Relaxed structures: Mg3ZnO4

Biaxial strain was applied to Mg3ZnO4 in the (0001) plane. Positive strain is tensile. The atoms and the rest of the lattice relaxed, so that the only stress is the imposed one.

Mg3ZnO4 (P3m1), relaxed in mBEEF (VASP):
{"group": "P3m1", "cell": {"a": 3.244, "c": 10.434}, "sites": [["Mg", "1a", 0, 0, 0.2208], ["Mg", "1b", "1/3", "2/3", 0.9709], ["Mg", "1c", "2/3", "1/3", 0.4691], ["O", "1a", 0, 0, 0.0307], ["O", "1a", 0, 0, 0.5264], ["O", "1b", "1/3", "2/3", 0.7826], ["O", "1c", "2/3", "1/3", 0.2799], ["Zn", "1a", 0, 0, 0.7196]]}

Mg3ZnO4 (P3m1), relaxed in LDA (SIESTA):
{"group": "P3m1", "cell": {"a": 3.228, "c": 10.324}, "sites": [["Mg", "1a", 0, 0, 0.2219], ["Mg", "1b", "1/3", "2/3", 0.9691], ["Mg", "1c", "2/3", "1/3", 0.4721], ["O", "1a", 0, 0, 0.0299], ["O", "1a", 0, 0, 0.5286], ["O", "1b", "1/3", "2/3", 0.7787], ["O", "1c", "2/3", "1/3", 0.2817], ["Zn", "1a", 0, 0, 0.7181]]}

Mg3ZnO4 (P3m1), -0.75% biaxial strain in the (0001) plane, relaxed in r2SCAN (VASP):
{"group": "P3m1", "cell": {"a": 3.215, "c": 10.471}, "sites": [["Mg", "1a", 0, 0, 0.2208], ["Mg", "1b", "1/3", "2/3", 0.9698], ["Mg", "1c", "2/3", "1/3", 0.4695], ["O", "1a", 0, 0, 0.0317], ["O", "1a", 0, 0, 0.5277], ["O", "1b", "1/3", "2/3", 0.782], ["O", "1c", "2/3", "1/3", 0.2817], ["Zn", "1a", 0, 0, 0.7168]]}

Mg3ZnO4 (P3m1), -0.75% biaxial strain in the (0001) plane, relaxed in PBEsol (VASP):
{"group": "P3m1", "cell": {"a": 3.223, "c": 10.482}, "sites": [["Mg", "1a", 0, 0, 0.221], ["Mg", "1b", "1/3", "2/3", 0.9694], ["Mg", "1c", "2/3", "1/3", 0.4701], ["O", "1a", 0, 0, 0.0316], ["O", "1a", 0, 0, 0.5281], ["O", "1b", "1/3", "2/3", 0.7811], ["O", "1c", "2/3", "1/3", 0.282], ["Zn", "1a", 0, 0, 0.7166]]}

Mg3ZnO4 (P3m1), -0.75% biaxial strain in the (0001) plane, relaxed in mBEEF (VASP):
{"group": "P3m1", "cell": {"a": 3.22, "c": 10.503}, "sites": [["Mg", "1a", 0, 0, 0.2211], ["Mg", "1b", "1/3", "2/3", 0.9706], ["Mg", "1c", "2/3", "1/3", 0.4687], ["O", "1a", 0, 0, 0.0326], ["O", "1a", 0, 0, 0.5266], ["O", "1b", "1/3", "2/3", 0.7828], ["O", "1c", "2/3", "1/3", 0.2818], ["Zn", "1a", 0, 0, 0.7156]]}

Mg3ZnO4 (P3m1), -0.75% biaxial strain in the (0001) plane, relaxed in LDA (SIESTA):
{"group": "P3m1", "cell": {"a": 3.204, "c": 10.394}, "sites": [["Mg", "1a", 0, 0, 0.221], ["Mg", "1b", "1/3", "2/3", 0.9685], ["Mg", "1c", "2/3", "1/3", 0.4712], ["O", "1a", 0, 0, 0.0307], ["O", "1a", 0, 0, 0.5294], ["O", "1b", "1/3", "2/3", 0.7797], ["O", "1c", "2/3", "1/3", 0.2823], ["Zn", "1a", 0, 0, 0.7172]]}

Mg3ZnO4 (P3m1), +0.75% biaxial strain in the (0001) plane, relaxed in r2SCAN (VASP):
{"group": "P3m1", "cell": {"a": 3.264, "c": 10.346}, "sites": [["Mg", "1a", 0, 0, 0.2223], ["Mg", "1b", "1/3", "2/3", 0.9708], ["Mg", "1c", "2/3", "1/3", 0.4709], ["O", "1a", 0, 0, 0.0302], ["O", "1a", 0, 0, 0.5263], ["O", "1b", "1/3", "2/3", 0.7802], ["O", "1c", "2/3", "1/3", 0.2804], ["Zn", "1a", 0, 0, 0.7187]]}

Mg3ZnO4 (P3m1), +0.75% biaxial strain in the (0001) plane, relaxed in PBEsol (VASP):
{"group": "P3m1", "cell": {"a": 3.272, "c": 10.353}, "sites": [["Mg", "1a", 0, 0, 0.2227], ["Mg", "1b", "1/3", "2/3", 0.9706], ["Mg", "1c", "2/3", "1/3", 0.4717], ["O", "1a", 0, 0, 0.0301], ["O", "1a", 0, 0, 0.5266], ["O", "1b", "1/3", "2/3", 0.7792], ["O", "1c", "2/3", "1/3", 0.2808], ["Zn", "1a", 0, 0, 0.7183]]}

Mg3ZnO4 (P3m1), +0.75% biaxial strain in the (0001) plane, relaxed in mBEEF (VASP):
{"group": "P3m1", "cell": {"a": 3.268, "c": 10.386}, "sites": [["Mg", "1a", 0, 0, 0.2216], ["Mg", "1b", "1/3", "2/3", 0.9714], ["Mg", "1c", "2/3", "1/3", 0.4697], ["O", "1a", 0, 0, 0.0303], ["O", "1a", 0, 0, 0.5258], ["O", "1b", "1/3", "2/3", 0.7818], ["O", "1c", "2/3", "1/3", 0.2796], ["Zn", "1a", 0, 0, 0.7197]]}

Mg3ZnO4 (P3m1), +0.75% biaxial strain in the (0001) plane, relaxed in LDA (SIESTA):
{"group": "P3m1", "cell": {"a": 3.252, "c": 10.254}, "sites": [["Mg", "1a", 0, 0, 0.2228], ["Mg", "1b", "1/3", "2/3", 0.9697], ["Mg", "1c", "2/3", "1/3", 0.4729], ["O", "1a", 0, 0, 0.0291], ["O", "1a", 0, 0, 0.5278], ["O", "1b", "1/3", "2/3", 0.7777], ["O", "1c", "2/3", "1/3", 0.281], ["Zn", "1a", 0, 0, 0.7191]]}

Mg3ZnO4 (P3m1), +1.5% biaxial strain in the (0001) plane, relaxed in r2SCAN (VASP):
{"group": "P3m1", "cell": {"a": 3.288, "c": 10.283}, "sites": [["Mg", "1a", 0, 0, 0.2232], ["Mg", "1b", "1/3", "2/3", 0.9714], ["Mg", "1c", "2/3", "1/3", 0.4716], ["O", "1a", 0, 0, 0.0296], ["O", "1a", 0, 0, 0.5256], ["O", "1b", "1/3", "2/3", 0.7793], ["O", "1c", "2/3", "1/3", 0.2799], ["Zn", "1a", 0, 0, 0.7194]]}

Mg3ZnO4 (P3m1), +1.5% biaxial strain in the (0001) plane, relaxed in PBEsol (VASP):
{"group": "P3m1", "cell": {"a": 3.296, "c": 10.286}, "sites": [["Mg", "1a", 0, 0, 0.2236], ["Mg", "1b", "1/3", "2/3", 0.9711], ["Mg", "1c", "2/3", "1/3", 0.4724], ["O", "1a", 0, 0, 0.0294], ["O", "1a", 0, 0, 0.5258], ["O", "1b", "1/3", "2/3", 0.7783], ["O", "1c", "2/3", "1/3", 0.2802], ["Zn", "1a", 0, 0, 0.7192]]}

Mg3ZnO4 (P3m1), +1.5% biaxial strain in the (0001) plane, relaxed in mBEEF (VASP):
{"group": "P3m1", "cell": {"a": 3.293, "c": 10.33}, "sites": [["Mg", "1a", 0, 0, 0.2227], ["Mg", "1b", "1/3", "2/3", 0.9719], ["Mg", "1c", "2/3", "1/3", 0.4705], ["O", "1a", 0, 0, 0.03], ["O", "1a", 0, 0, 0.525], ["O", "1b", "1/3", "2/3", 0.7808], ["O", "1c", "2/3", "1/3", 0.2794], ["Zn", "1a", 0, 0, 0.7198]]}

Mg3ZnO4 (P3m1), +1.5% biaxial strain in the (0001) plane, relaxed in LDA (SIESTA):
{"group": "P3m1", "cell": {"a": 3.276, "c": 10.179}, "sites": [["Mg", "1a", 0, 0, 0.2238], ["Mg", "1b", "1/3", "2/3", 0.9703], ["Mg", "1c", "2/3", "1/3", 0.4738], ["O", "1a", 0, 0, 0.0282], ["O", "1a", 0, 0, 0.5269], ["O", "1b", "1/3", "2/3", 0.7767], ["O", "1c", "2/3", "1/3", 0.2803], ["Zn", "1a", 0, 0, 0.7201]]}

Mg3ZnO4 (P3m1), +1.5% biaxial strain in the (0001) plane, other dimensions held, relaxed in r2SCAN (VASP):
{"group": "P3m1", "cell": {"a": 3.288, "c": 10.409}, "sites": [["Mg", "1a", 0, 0, 0.2225], ["Mg", "1b", "1/3", "2/3", 0.9708], ["Mg", "1c", "2/3", "1/3", 0.471], ["O", "1a", 0, 0, 0.0302], ["O", "1a", 0, 0, 0.5264], ["O", "1b", "1/3", "2/3", 0.78], ["O", "1c", "2/3", "1/3", 0.2806], ["Zn", "1a", 0, 0, 0.7185]]}

Mg3ZnO4 (P3m1), +1.5% biaxial strain in the (0001) plane, other dimensions held, relaxed in PBEsol (VASP):
{"group": "P3m1", "cell": {"a": 3.296, "c": 10.418}, "sites": [["Mg", "1a", 0, 0, 0.2228], ["Mg", "1b", "1/3", "2/3", 0.9704], ["Mg", "1c", "2/3", "1/3", 0.4718], ["O", "1a", 0, 0, 0.0301], ["O", "1a", 0, 0, 0.5267], ["O", "1b", "1/3", "2/3", 0.779], ["O", "1c", "2/3", "1/3", 0.2809], ["Zn", "1a", 0, 0, 0.7183]]}

Mg3ZnO4 (P3m1), +1.5% biaxial strain in the (0001) plane, other dimensions held, relaxed in LDA (SIESTA):
{"group": "P3m1", "cell": {"a": 3.276, "c": 10.325}, "sites": [["Mg", "1a", 0, 0, 0.2228], ["Mg", "1b", "1/3", "2/3", 0.9694], ["Mg", "1c", "2/3", "1/3", 0.473], ["O", "1a", 0, 0, 0.029], ["O", "1a", 0, 0, 0.528], ["O", "1b", "1/3", "2/3", 0.7775], ["O", "1c", "2/3", "1/3", 0.2811], ["Zn", "1a", 0, 0, 0.7191]]}
